Relaxed structures from a DFT study of Er on Si's site in GeSi (F-43m); ordered model, Er relaxed off the site

They can include metastable forms, forms that only their symmetry keeps from distorting, and reference structures, such as a clean host or a free molecule. Many lattices were held, and may come from another functional.

A supercell with the defect (1 Er, 32 Ge and 31 Si atoms, charge +1), relaxed in r2SCAN:
64
Lattice="0 11.1066 0 -11.1066 0 0 0 0 11.1066" pbc="T T T"
Ge -11.079 5.539 0.028
Ge -2.739 8.334 0.005
Ge -8.335 8.363 0.005
Ge -5.524 11.057 0.02
Ge -11.04 0.105 0.066
Si -4.165 1.378 1.389
Er -9.718 2.213 1.389
Si -6.881 4.184 1.384
Si -1.449 4.184 1.393
Si -9.718 6.966 1.389
Si -4.165 6.992 1.389
Si -6.981 9.755 1.422
Si -1.348 9.755 1.356
Ge -8.396 0.104 2.711
Ge -8.357 5.539 2.749
Ge -5.549 2.747 2.789
Ge -2.81 5.606 2.796
Ge -5.591 8.334 2.772
Ge -11.102 8.363 2.772
Ge -2.806 11.057 2.757
Ge -0.424 3.012 3.201
Si -9.685 9.755 4.125
Si -6.947 1.345 4.16
Si -9.723 4.184 4.226
Si -4.168 4.158 4.16
Si -6.95 6.913 4.157
Si -1.381 6.97 4.158
Si -4.189 9.692 4.169
Si -1.504 1.261 4.281
Ge -8.335 8.334 5.516
Ge -8.318 2.747 5.558
Ge -2.819 2.777 5.596
Ge -5.555 5.543 5.552
Ge -0.019 5.606 5.587
Ge -2.783 8.327 5.56
Ge -11.087 11.057 5.583
Ge -5.552 11.101 5.555
Si -9.718 1.378 6.942
Si -4.165 1.354 6.942
Si -6.946 4.158 6.939
Si -1.383 4.158 6.945
Si -4.165 6.927 6.942
Si -9.718 6.992 6.942
Si -6.938 9.692 6.918
Si -1.392 9.692 6.966
Ge -0.012 2.747 8.326
Ge -5.511 2.777 8.288
Ge -2.775 5.543 8.332
Ge -8.311 5.606 8.297
Ge -5.547 8.327 8.324
Ge -8.35 11.057 8.301
Ge -2.778 11.101 8.329
Ge -11.101 8.334 8.368
Si -6.825 1.26 9.602
Si -1.383 1.345 9.724
Si -9.714 4.184 9.658
Si -4.162 4.158 9.723
Si -1.38 6.913 9.727
Si -6.949 6.97 9.726
Si -4.141 9.692 9.714
Si -9.751 9.755 9.759
Ge -7.906 3.012 10.683
Ge -2.781 2.747 11.095
Ge -5.52 5.606 11.088

A supercell with the defect (1 Er, 108 Ge and 107 Si atoms, charge +1), relaxed in r2SCAN:
216
Lattice="0 16.6599 0 -16.6599 0 0 0 0 16.6599" pbc="T T T"
Ge -16.63 5.541 0.01
Ge -2.764 8.325 0.001
Ge -16.656 11.12 0.002
Ge -11.111 11.119 0
Ge -5.538 11.104 -0.001
Ge -13.89 13.914 0.007
Ge -2.77 13.896 0.009
Ge -11.08 16.627 0.012
Ge -16.61 0.098 0.057
Si -9.708 1.383 1.383
Si -4.18 1.383 1.393
Er -15.317 2.186 1.434
Si -12.43 4.175 1.372
Si -6.943 4.168 1.387
Si -1.448 4.184 1.375
Si -15.268 6.957 1.385
Si -9.694 6.964 1.393
Si -4.189 6.964 1.376
Si -12.496 9.728 1.391
Si -6.94 9.732 1.386
Si -1.385 9.726 1.384
Si -15.272 12.512 1.389
Si -9.726 12.503 1.391
Si -4.158 12.498 1.386
Si -12.527 15.309 1.416
Si -6.942 15.264 1.388
Si -1.359 15.302 1.358
Ge -13.939 0.098 2.727
Ge -13.893 5.541 2.747
Ge -11.097 2.75 2.79
Ge -5.565 2.773 2.777
Ge -8.327 5.555 2.777
Ge -2.819 5.594 2.8
Ge -16.658 8.342 2.776
Ge -11.113 8.327 2.771
Ge -5.562 8.345 2.784
Ge -13.884 11.12 2.774
Ge -8.341 11.106 2.775
Ge -2.77 11.114 2.775
Ge -16.654 13.911 2.772
Ge -11.119 13.901 2.77
Ge -5.562 13.868 2.775
Ge -2.807 16.624 2.757
Ge -8.329 16.652 2.777
Ge -0.462 3.064 3.239
Si -15.241 15.302 4.136
Si -12.489 1.346 4.17
Si -6.947 1.381 4.168
Si -15.258 4.184 4.225
Si -9.714 4.162 4.161
Si -4.183 4.156 4.174
Si -12.492 6.921 4.163
Si -6.945 6.946 4.166
Si -1.387 6.958 4.164
Si -15.267 9.726 4.162
Si -9.727 9.715 4.166
Si -4.162 9.727 4.162
Si -12.498 12.507 4.163
Si -6.95 12.486 4.167
Si -1.378 12.507 4.155
Si -9.721 15.269 4.168
Si -4.181 15.251 4.171
Si -1.522 1.277 4.3
Ge -13.883 8.325 5.541
Ge -16.658 11.114 5.547
Ge -11.111 11.112 5.547
Ge -13.891 13.896 5.547
Ge -11.089 0.001 5.572
Ge -13.862 2.745 5.572
Ge -8.33 2.774 5.554
Ge -2.856 2.776 5.633
Ge -11.102 5.542 5.554
Ge -5.561 5.56 5.558
Ge -0.022 5.593 5.596
Ge -8.333 8.332 5.553
Ge -2.781 8.341 5.558
Ge -5.555 11.106 5.555
Ge -8.334 13.878 5.552
Ge -2.776 13.875 5.553
Ge -16.639 16.624 5.584
Ge -5.565 16.648 5.557
Si -12.494 4.165 6.949
Si -6.945 4.163 6.943
Si -9.719 6.941 6.939
Si -4.164 6.942 6.941
Si -12.492 9.713 6.931
Si -6.942 9.716 6.941
Si -1.385 9.727 6.94
Si -15.269 12.498 6.935
Si -9.72 12.489 6.94
Si -4.166 12.491 6.943
Si -12.493 15.268 6.939
Si -6.949 15.26 6.945
Si -15.275 1.383 6.958
Si -9.709 1.387 6.952
Si -4.214 1.361 6.991
Si -1.397 4.156 6.96
Si -15.259 6.964 6.966
Si -1.394 15.251 6.959
Ge -11.103 2.774 8.332
Ge -5.571 2.781 8.348
Ge 0 2.773 8.342
Ge -13.878 5.557 8.337
Ge -8.33 5.555 8.328
Ge -2.781 5.56 8.338
Ge -11.104 8.332 8.325
Ge -5.553 8.33 8.33
Ge -0.007 8.345 8.339
Ge -13.882 11.104 8.315
Ge -8.329 11.106 8.329
Ge -2.777 11.106 8.332
Ge -16.657 13.868 8.339
Ge -11.106 13.878 8.326
Ge -5.553 13.88 8.33
Ge -2.779 16.648 8.342
Ge -13.878 16.651 8.335
Ge -8.326 16.656 8.333
Si -12.492 1.384 9.717
Si -6.94 1.38 9.717
Si -1.391 1.381 9.724
Si -15.27 4.168 9.72
Si -9.715 4.164 9.715
Si -4.166 4.163 9.722
Si -12.49 6.949 9.719
Si -6.94 6.939 9.717
Si -1.389 6.946 9.722
Si -15.269 9.732 9.717
Si -9.717 9.716 9.716
Si -4.164 9.716 9.719
Si -12.493 12.484 9.708
Si -6.941 12.491 9.719
Si -1.389 12.486 9.727
Si -15.271 15.263 9.719
Si -9.717 15.263 9.714
Si -4.167 15.26 9.726
Ge -13.88 2.775 11.1
Ge -8.307 2.78 11.084
Ge -2.777 2.774 11.107
Ge -11.099 5.56 11.1
Ge -5.55 5.555 11.107
Ge 0 5.555 11.104
Ge -13.876 8.348 11.097
Ge -8.327 8.33 11.104
Ge -2.776 8.332 11.111
Ge -16.658 11.106 11.118
Ge -11.103 11.107 11.103
Ge -5.552 11.106 11.106
Ge -13.88 13.868 11.096
Ge -8.329 13.881 11.106
Ge -2.775 13.878 11.112
Ge -11.101 16.652 11.098
Ge -5.556 16.656 11.103
Ge 0 16.652 11.106
Si -9.67 1.372 12.447
Si -15.266 1.383 12.485
Si -4.175 1.387 12.486
Si -12.484 4.159 12.481
Si -6.938 4.164 12.492
Si -1.384 4.161 12.491
Si -9.717 6.945 12.494
Si -4.162 6.941 12.496
Si -15.275 6.964 12.471
Si -12.496 9.73 12.497
Si -6.939 9.716 12.494
Si -1.389 9.715 12.505
Si -15.274 12.503 12.503
Si -9.716 12.492 12.493
Si -4.163 12.489 12.498
Si -12.49 15.252 12.478
Si -6.936 15.263 12.494
Si -1.391 15.269 12.499
Ge -11.032 2.774 13.809
Ge -13.86 5.595 13.843
Ge -2.795 0.001 13.866
Ge -5.555 2.774 13.88
Ge -0.012 2.75 13.874
Ge -2.777 5.542 13.879
Ge -8.323 5.56 13.876
Ge -16.654 8.327 13.89
Ge -11.1 8.343 13.877
Ge -5.547 8.332 13.881
Ge -13.882 11.119 13.888
Ge -8.326 11.107 13.88
Ge -2.77 11.112 13.889
Ge -16.653 13.901 13.896
Ge -11.105 13.878 13.882
Ge -5.549 13.878 13.884
Ge -13.895 16.627 13.857
Ge -8.321 16.652 13.879
Si -12.356 1.288 15.133
Si -15.255 4.175 15.207
Si -1.392 1.345 15.267
Si -6.94 1.384 15.269
Si -9.704 4.159 15.261
Si -4.172 4.165 15.271
Si -6.942 6.949 15.267
Si -1.386 6.921 15.269
Si -12.492 6.959 15.269
Si -15.274 9.728 15.273
Si -9.72 9.73 15.273
Si -4.154 9.713 15.269
Si -12.504 12.513 15.282
Si -6.931 12.484 15.27
Si -1.386 12.506 15.275
Si -15.299 15.309 15.304
Si -9.701 15.252 15.268
Si -4.162 15.268 15.27
Ge -13.507 2.954 16.285
Ge -2.794 2.745 16.639
Ge -11.066 5.595 16.637
Ge -8.323 2.775 16.657
Ge -5.56 5.557 16.655
Ge -13.878 8.345 16.656
Ge -8.32 8.348 16.653
Ge -8.319 13.868 16.657
Ge -5.557 16.651 16.655

A supercell with the defect (1 Er, 32 Ge and 31 Si atoms, charge +1), relaxed in HSE06 with r2SCAN's correction to the forces for the k-mesh:
64
Lattice="0 11.0927 0 -11.0927 0 0 0 0 11.0927" pbc="T T T"
Ge -11.061 5.536 0.027
Ge -2.729 8.326 0.004
Ge -8.321 8.357 0.004
Ge -5.514 11.041 0.023
Ge -11.016 0.122 0.078
Si -4.16 1.376 1.389
Er -9.709 2.258 1.391
Si -6.869 4.179 1.386
Si -1.451 4.181 1.386
Si -9.706 6.962 1.388
Si -4.16 6.988 1.387
Si -6.978 9.748 1.424
Si -1.343 9.746 1.352
Ge -8.396 0.122 2.698
Ge -8.345 5.536 2.743
Ge -2.801 11.041 2.75
Ge -5.541 2.742 2.788
Ge -2.806 5.6 2.793
Ge -5.585 8.328 2.769
Ge -11.086 8.357 2.768
Ge -0.438 3.026 3.213
Si -9.67 9.746 4.118
Si -6.938 1.338 4.156
Si -4.161 4.15 4.157
Si -9.704 4.181 4.225
Si -6.939 6.901 4.155
Si -1.378 6.96 4.153
Si -4.183 9.679 4.167
Si -1.505 1.249 4.279
Ge -5.545 5.533 5.545
Ge -8.321 8.326 5.504
Ge -5.542 11.088 5.548
Ge -8.303 2.74 5.551
Ge -2.812 2.769 5.587
Ge -0.018 5.6 5.581
Ge -2.777 8.314 5.552
Ge -11.068 11.041 5.576
Si -9.707 1.376 6.935
Si -4.161 1.353 6.936
Si -1.382 4.15 6.936
Si -6.939 4.15 6.933
Si -4.16 6.917 6.935
Si -9.705 6.988 6.935
Si -6.928 9.679 6.91
Si -1.392 9.679 6.958
Ge -0.013 2.742 8.316
Ge -5.506 2.772 8.281
Ge -2.771 5.533 8.32
Ge -8.298 5.601 8.284
Ge -5.538 8.317 8.313
Ge -8.341 11.041 8.289
Ge -2.773 11.088 8.317
Ge -11.087 8.328 8.36
Si -6.817 1.25 9.592
Si -9.704 4.179 9.643
Si -1.38 1.338 9.713
Si -4.158 4.15 9.714
Si -1.38 6.901 9.714
Si -6.941 6.96 9.716
Si -4.135 9.679 9.703
Si -9.742 9.747 9.753
Ge -7.886 3.017 10.66
Ge -2.776 2.74 11.078
Ge -5.509 5.601 11.073

A supercell with the defect (1 Er, 32 Ge and 31 Si atoms, charge +1), relaxed in PBEsol with r2SCAN's correction to the forces for the k-mesh:
64
Lattice="0 11.1205 0 -11.1205 0 0 0 0 11.1205" pbc="T T T"
Ge -2.783 2.779 0.041
Ge -8.331 8.32 0.039
Ge -2.807 8.324 0.01
Ge -0.1 10.975 0.048
Ge -0.032 5.536 0.079
Ge -5.562 5.566 0.126
Ge -5.542 11.066 0.068
Er -9.542 2.112 0.513
Si -4.175 1.389 1.428
Si -9.731 6.945 1.434
Si -7.003 4.144 1.526
Si -1.385 4.101 1.504
Si -4.141 6.979 1.484
Si -6.969 9.727 1.466
Si -1.446 9.684 1.486
Ge -8.453 0.229 2.481
Ge -2.817 0.004 2.843
Ge -11.067 2.644 2.808
Ge -5.556 2.765 2.846
Ge -2.769 5.571 2.827
Ge -11.104 8.344 2.83
Ge -5.581 8.326 2.83
Ge -8.392 5.556 2.871
Si -9.68 9.891 4.041
Si -6.997 1.338 4.136
Si -1.404 1.403 4.217
Si -9.802 4.139 4.231
Si -4.181 4.191 4.208
Si -6.972 6.953 4.224
Si -1.381 6.956 4.223
Si -4.192 9.716 4.219
Ge -8.352 2.76 5.547
Ge -8.359 8.463 5.475
Ge -2.799 2.805 5.589
Ge -5.579 5.565 5.609
Ge -0.02 5.574 5.619
Ge -2.796 8.332 5.593
Ge -11.115 11.115 5.552
Ge -5.598 11.112 5.567
Si -4.155 1.362 6.943
Si -9.735 7.071 6.885
Si -9.732 1.384 6.959
Si -6.97 4.141 6.975
Si -1.411 4.178 7.005
Si -4.172 6.948 7
Si -6.958 9.723 6.978
Si -1.364 9.723 6.962
Ge -8.352 5.665 8.246
Ge -8.386 11.083 8.35
Ge -2.782 11.09 8.327
Ge -5.584 2.727 8.37
Ge -0.019 2.754 8.352
Ge -2.817 5.544 8.402
Ge -5.578 8.33 8.374
Ge -0.036 8.315 8.364
Si -9.792 4.297 9.64
Si -4.168 9.732 9.75
Si -6.99 1.259 9.811
Si -1.391 1.363 9.786
Si -4.212 4.156 9.804
Si -6.944 6.918 9.782
Si -1.394 6.928 9.785
Si -9.744 9.698 9.785
Ge -7.479 3.618 10.278

A supercell with the defect (1 Er, 32 Ge and 31 Si atoms, charge +1), relaxed in PBEsol with r2SCAN's correction to the forces for the k-mesh:
64
Lattice="0 11.1205 0 -11.1205 0 0 0 0 11.1205" pbc="T T T"
Ge -11.087 5.539 0.033
Ge -2.725 8.349 0.001
Ge -8.345 8.383 0.005
Ge -5.525 11.054 0.029
Ge -11.005 0.168 0.114
Si -1.33 9.782 1.344
Si -4.171 1.377 1.391
Er -9.731 2.359 1.391
Si -6.888 4.183 1.386
Si -1.454 4.183 1.396
Si -9.731 6.98 1.391
Si -4.171 7.02 1.391
Si -7.012 9.782 1.437
Ge -8.455 0.168 2.665
Ge -8.373 5.539 2.746
Ge -2.814 11.054 2.75
Ge -5.557 2.744 2.796
Ge -2.814 5.62 2.794
Ge -5.614 8.349 2.778
Ge -11.114 8.383 2.774
Ge -0.463 3.032 3.244
Si -9.685 9.782 4.11
Si -6.967 1.338 4.154
Si -9.736 4.183 4.234
Si -4.166 4.157 4.159
Si -6.957 6.904 4.164
Si -1.38 6.978 4.16
Si -4.2 9.697 4.178
Si -1.51 1.223 4.29
Ge -8.341 8.349 5.505
Ge -8.324 2.744 5.562
Ge -2.813 2.773 5.593
Ge -5.559 5.535 5.561
Ge -0.014 5.62 5.594
Ge -2.787 8.331 5.567
Ge -11.09 11.054 5.594
Ge -5.561 11.118 5.559
Si -1.379 4.157 6.946
Si -6.943 9.697 6.922
Si -9.731 1.377 6.951
Si -4.171 1.356 6.951
Si -6.962 4.157 6.956
Si -4.171 6.926 6.951
Si -9.731 7.02 6.951
Si -1.398 9.697 6.98
Ge -0.015 2.744 8.337
Ge -5.526 2.773 8.307
Ge -2.78 5.535 8.339
Ge -8.326 5.62 8.305
Ge -5.552 8.331 8.332
Ge -8.369 11.054 8.305
Ge -2.779 11.118 8.341
Ge -11.118 8.349 8.394
Si -6.832 1.223 9.612
Si -1.374 1.338 9.748
Si -9.726 4.183 9.668
Si -4.175 4.157 9.743
Si -1.384 6.904 9.738
Si -6.962 6.978 9.742
Si -4.142 9.697 9.724
Si -9.777 9.782 9.792
Ge -7.876 3.032 10.656
Ge -2.782 2.744 11.104
Ge -5.525 5.62 11.106
